Relaxed structures: Cs2NaTlF6

The amount of O in Cs2NaTlF6 was varied, by putting it in place of one F atom in cells of 40 and 10 atoms. In each cell the atoms and the lattice relaxed.

Cs2NaTlF6 (Fm-3m), relaxed in HSE06:
{"group": "Fm-3m", "cell": {"a": 9.079}, "sites": [["Cs", "8c", 0.25, 0.25, 0.25], ["F", "24e", 0, 0, 0.2608], ["Na", "4a", 0, 0, 0], ["Tl", "4b", 0, 0, 0.5]]}

O substituting for F in Cs2NaTlF6 (Fm-3m), 4.17% O, spin-polarized, relaxed in r2SCAN:
{"group": "P4mm", "cell": {"a": 9.001, "c": 9.007}, "sites": [["Cs", "4d", 0.2487, 0.2487, 0.7493], ["Cs", "4d", 0.2499, 0.2499, 0.2509], ["F", "1a", 0, 0, 0.2575], ["F", "1a", 0, 0, 0.7421], ["F", "1b", 0.5, 0.5, 0.2615], ["F", "2c", 0, 0.5, 0.2413], ["F", "2c", 0, 0.5, 0.758], ["F", "4e", 0, 0.2418, 0.5004], ["F", "4e", 0, 0.2578, 0.9991], ["F", "4f", 0.2424, 0.5, 0.9998], ["F", "4f", 0.2549, 0.5, 0.4975], ["Na", "1a", 0, 0, 0.0004], ["Na", "1b", 0.5, 0.5, 0.0089], ["Na", "2c", 0, 0.5, 0.4994], ["O", "1b", 0.5, 0.5, 0.7435], ["Tl", "1a", 0, 0, 0.4995], ["Tl", "1b", 0.5, 0.5, 0.5015], ["Tl", "2c", 0, 0.5, 0.9998]]}

O substituting for F in Cs2NaTlF6 (Fm-3m), 4.17% O, spin-polarized, relaxed in PBEsol:
{"group": "P4mm", "cell": {"a": 8.997, "c": 9.0}, "sites": [["Cs", "4d", 0.2489, 0.2489, 0.7493], ["Cs", "4d", 0.2501, 0.2501, 0.2513], ["F", "1a", 0, 0, 0.2577], ["F", "1a", 0, 0, 0.7426], ["F", "1b", 0.5, 0.5, 0.2618], ["F", "2c", 0, 0.5, 0.2413], ["F", "2c", 0, 0.5, 0.7578], ["F", "4e", 0, 0.2419, 0.5008], ["F", "4e", 0, 0.2577, 0.999], ["F", "4f", 0.2426, 0.5, 0.9995], ["F", "4f", 0.2546, 0.5, 0.497], ["Na", "1a", 0, 0, 0.0005], ["Na", "1b", 0.5, 0.5, 0.0084], ["Na", "2c", 0, 0.5, 0.4994], ["O", "1b", 0.5, 0.5, 0.743], ["Tl", "1a", 0, 0, 0.4998], ["Tl", "1b", 0.5, 0.5, 0.5021], ["Tl", "2c", 0, 0.5, 0.9997]]}

O substituting for F in Cs2NaTlF6 (Fm-3m), 16.7% O, spin-polarized, relaxed in r2SCAN:
10
Lattice="0 4.4902 4.4902 4.5363 0 4.4902 4.5363 4.4902 0" pbc="T T T"
Cs 2.264 2.245 2.245
F 4.567 4.49 2.288
F 4.567 2.288 4.49
O 2.342 4.49 4.49
Tl 4.528 4.49 4.49
F 6.695 4.49 4.49
Na 8.999 4.49 4.49
F 4.567 6.692 4.49
F 4.567 4.49 6.692
Cs 6.801 6.735 6.735

O substituting for F in Cs2NaTlF6 (Fm-3m), 16.7% O, spin-polarized, relaxed in PBEsol:
10
Lattice="0 4.4854 4.4854 4.5236 0 4.4854 4.5236 4.4854 0" pbc="T T T"
Cs 2.25 2.243 2.243
F 4.562 4.485 2.282
F 4.562 2.282 4.485
O 2.334 4.485 4.485
Tl 4.507 4.485 4.485
F 6.673 4.485 4.485
Na 8.974 4.485 4.485
F 4.562 6.689 4.485
F 4.562 4.485 6.689
Cs 6.774 6.728 6.728

O substituting for F in Cs2NaTlF6 (Fm-3m), 16.7% O, spin-polarized, relaxed in HSE06:
10
Lattice="0 4.5235 4.5235 4.5899 0 4.5235 4.5899 4.5235 0" pbc="T T T"
Cs 2.291 2.262 2.262
F 4.618 4.524 2.331
F 4.618 2.331 4.524
O 2.403 4.524 4.524
Tl 4.585 4.524 4.524
F 6.746 4.524 4.524
Na 9.112 4.524 4.524
F 4.618 6.716 4.524
F 4.618 4.524 6.716
Cs 6.881 6.785 6.785
